Trigonal Pd2In7Sn3 from first principles

Pd2In7Sn3 was built from Ag2Cu7Sn3 (P3m1; itself made from Cu3Sn by substitution) by replacing Cu by Co, then replacing Ag by Pd, then replacing Co by In.

Method
Structure relaxed by PBEsol in the program VASP. Relaxed separately: the machine-learned potential PET-OMat-S.

Computing times, on virtual CPUs of a shared server
Method | k-points | One run
PBEsol (VASP) | 7×7×3 | 2.2 min on 4 CPUs
PET-OMat-S | n/a | under 1 s on 1 CPU
One run is the wall time to compute the 12-atom cell from scratch, at fixed geometry with those k-points, plus any analysis of its bands, orbitals and charges, which differs between methods.

An atom moved by 2.8 Å as the cell relaxed, so its bonds may not be those that it was built with. The cell's proportions changed by 58% as it relaxed. The density of states is a broadened average over interpolated bands, and can be 20% or more from the value at the Fermi level itself.

Structure
Trigonal, P3m1 (No. 156), with a = 4.439 Å, c = 17.432 Å
In 1b (1/3, 2/3, 0.8458), 1a (0, 0, 0.7535), 1c (2/3, 1/3, 0.9371), 1a (0, 0, 0.4778), 1c (2/3, 1/3, 0.3805), 1b (1/3, 2/3, 0.5716), 1b (1/3, 2/3, 0.0388)
Pd 1c (2/3, 1/3, 0.0944), 1a (0, 0, 0.3173)
Sn 1a (0, 0, 0.1547), 1c (2/3, 1/3, 0.6639), 1b (1/3, 2/3, 0.2646)

Properties
Property | Method and value
Formation energy (eV/atom) | PBEsol gives −0.136, PET-OMat-S gives −0.137
Volume per atom (Å³) | PBEsol gives 24.79, PET-OMat-S gives 26.29
Density of states within 0.4 eV of E_F (states/eV per atom) | PBEsol gives 0.46

It has no band gap in PBEsol.

Stability
At 0 K, PET-OMat-S finds almost no stiffness against one strain.